Relaxed structures: CuScO2

Superlattices of CuScO2 and CuAlO2 were built with (0001) interfaces. Each has n planes of Sc and then n of Al, and n was varied. Each stands free: its atoms and lattice relaxed, so the two kinds of layer share one in-plane lattice. The two pure crystals are given unstrained, in the same structure.

Cu2ScAlO4 (P-3m1), 1 + 1 superlattice, relaxed in PBEsol (Quantum ESPRESSO):
{"group": "P-3m1", "cell": {"a": 3.021, "c": 11.351}, "sites": [["Al", "1a", 0, 0, 0], ["Cu", "2d", "1/3", "2/3", 0.7566], ["O", "2d", "1/3", "2/3", 0.5961], ["O", "2d", "1/3", "2/3", 0.9192], ["Sc", "1b", 0, 0, 0.5]]}
